Relaxed structures: Hf3MoC2Si2

One point defect at a time was put into Hf3MoC2Si2: Hf vacancy (site 3 of 3); Mo-on-Hf antisite (site 3 of 3). The perfect cell has 32 atoms. Its lattice was held, and the atoms relaxed.

Hf3MoC2Si2 (P3m1), relaxed in PBEsol:
{"group": "P3m1", "cell": {"a": 3.211, "c": 12.902}, "sites": [["C", "1b", "1/3", "2/3", 0.0046], ["C", "1b", "1/3", "2/3", 0.488], ["Hf", "1a", 0, 0, 0.1042], ["Hf", "1c", "2/3", "1/3", 0.5853], ["Hf", "1c", "2/3", "1/3", 0.9064], ["Mo", "1a", 0, 0, 0.4025], ["Si", "1a", 0, 0, 0.7464], ["Si", "1c", "2/3", "1/3", 0.2626]]}

Hf3MoC2Si2 (P3m1), relaxed in r2SCAN+SOC:
{"group": "P3m1", "cell": {"a": 3.243, "c": 12.881}, "sites": [["C", "1b", "1/3", "2/3", 0.0045], ["C", "1b", "1/3", "2/3", 0.4884], ["Hf", "1a", 0, 0, 0.1049], ["Hf", "1c", "2/3", "1/3", 0.585], ["Hf", "1c", "2/3", "1/3", 0.9063], ["Mo", "1a", 0, 0, 0.4017], ["Si", "1a", 0, 0, 0.7463], ["Si", "1c", "2/3", "1/3", 0.2629]]}

A neutral Hf vacancy (site 3 of 3) in Hf3MoC2Si2 (P3m1), 32-atom cell, relaxed in r2SCAN:
{"group": "P3m1", "cell": {"a": 6.49, "c": 12.887}, "sites": [["C", "1b", "1/3", "2/3", 0.5085], ["C", "1b", "1/3", "2/3", 0.9967], ["C", "3d", 0.3367, 0.1684, 0.512], ["C", "3d", 0.3368, 0.1684, 0.9949], ["Hf", "1a", 0, 0, 0.089], ["Hf", "1c", "2/3", "1/3", 0.8914], ["Hf", "3d", 0.0008, 0.5004, 0.0948], ["Hf", "3d", 0.1672, 0.3344, 0.8956], ["Hf", "3d", 0.5006, 0.0012, 0.4166], ["Mo", "1c", "2/3", "1/3", 0.6058], ["Mo", "3d", 0.155, 0.3101, 0.5942], ["Si", "1a", 0, 0, 0.7362], ["Si", "1c", "2/3", "1/3", 0.2566], ["Si", "3d", 0.0164, 0.5082, 0.7349], ["Si", "3d", 0.1494, 0.2988, 0.2574]]}

A neutral Hf vacancy (site 3 of 3) in Hf3MoC2Si2 (P3m1), 32-atom cell, relaxed in PBEsol:
{"group": "P3m1", "cell": {"a": 6.422, "c": 12.902}, "sites": [["C", "1b", "1/3", "2/3", 0.5101], ["C", "1b", "1/3", "2/3", 0.9965], ["C", "3d", 0.3313, 0.1656, 0.5103], ["C", "3d", 0.3364, 0.1682, 0.9952], ["Hf", "1a", 0, 0, 0.0893], ["Hf", "1c", "2/3", "1/3", 0.8936], ["Hf", "3d", 0.001, 0.5005, 0.095], ["Hf", "3d", 0.1672, 0.3344, 0.8964], ["Hf", "3d", 0.5009, 0.0019, 0.4159], ["Mo", "1c", "2/3", "1/3", 0.6037], ["Mo", "3d", 0.1588, 0.3176, 0.5935], ["Si", "1a", 0, 0, 0.7367], ["Si", "1c", "2/3", "1/3", 0.256], ["Si", "3d", 0.0098, 0.5049, 0.7358], ["Si", "3d", 0.1502, 0.3004, 0.2576]]}

A neutral Mo-on-Hf antisite (site 3 of 3) in Hf3MoC2Si2 (P3m1), 32-atom cell, relaxed in r2SCAN:
{"group": "P3m1", "cell": {"a": 6.49, "c": 12.887}, "sites": [["C", "1b", "1/3", "2/3", 0.5086], ["C", "1b", "1/3", "2/3", 0.9985], ["C", "3d", 0.3343, 0.1671, 0.5093], ["C", "3d", 0.3363, 0.1682, 0.9961], ["Hf", "1a", 0, 0, 0.0878], ["Hf", "1c", "2/3", "1/3", 0.8958], ["Hf", "3d", 0.0004, 0.5002, 0.4116], ["Hf", "3d", 0.1673, 0.3346, 0.8958], ["Hf", "3d", 0.5001, 0.0002, 0.0974], ["Mo", "1a", 0, 0, 0.425], ["Mo", "1c", "2/3", "1/3", 0.5973], ["Mo", "3d", 0.1662, 0.3324, 0.5947], ["Si", "1a", 0, 0, 0.7366], ["Si", "1c", "2/3", "1/3", 0.2541], ["Si", "3d", 0.1475, 0.295, 0.2584], ["Si", "3d", 0.5012, 0.0025, 0.7354]]}

A neutral Mo-on-Hf antisite (site 3 of 3) in Hf3MoC2Si2 (P3m1), 32-atom cell, relaxed in PBEsol:
{"group": "P3m1", "cell": {"a": 6.422, "c": 12.902}, "sites": [["C", "1c", "2/3", "1/3", 0.5095], ["C", "1c", "2/3", "1/3", 0.9977], ["C", "3d", 0.1655, 0.331, 0.9961], ["C", "3d", 0.1669, 0.3337, 0.5095], ["Hf", "1a", 0, 0, 0.8966], ["Hf", "1b", "1/3", "2/3", 0.0887], ["Hf", "3d", 0.3334, 0.1667, 0.0969], ["Hf", "3d", 0.3339, 0.1669, 0.4119], ["Hf", "3d", 0.5006, 0.0011, 0.8965], ["Mo", "1a", 0, 0, 0.5961], ["Mo", "1b", "1/3", "2/3", 0.4237], ["Mo", "3d", 0.0004, 0.5002, 0.5943], ["Si", "1a", 0, 0, 0.2539], ["Si", "1b", "1/3", "2/3", 0.7369], ["Si", "3d", 0.0308, 0.5154, 0.2581], ["Si", "3d", 0.3304, 0.1652, 0.7357]]}

A neutral Mo-on-Hf antisite (site 3 of 3) in Hf3MoC2Si2 (P3m1), 32-atom cell, relaxed in r2SCAN+SOC:
{"group": "P3m1", "cell": {"a": 6.486, "c": 12.881}, "sites": [["C", "1b", "1/3", "2/3", 0.5084], ["C", "1b", "1/3", "2/3", 0.9986], ["C", "3d", 0.3345, 0.1672, 0.5091], ["C", "3d", 0.3363, 0.1681, 0.9961], ["Hf", "1a", 0, 0, 0.0878], ["Hf", "1c", "2/3", "1/3", 0.8958], ["Hf", "3d", 0.0004, 0.5002, 0.4115], ["Hf", "3d", 0.1673, 0.3346, 0.8959], ["Hf", "3d", 0.5001, 0.0002, 0.0974], ["Mo", "1a", 0, 0, 0.425], ["Mo", "1c", "2/3", "1/3", 0.5974], ["Mo", "3d", 0.1663, 0.3326, 0.5947], ["Si", "1a", 0, 0, 0.7368], ["Si", "1c", "2/3", "1/3", 0.2541], ["Si", "3d", 0.1474, 0.2948, 0.2583], ["Si", "3d", 0.5012, 0.0024, 0.7356]]}
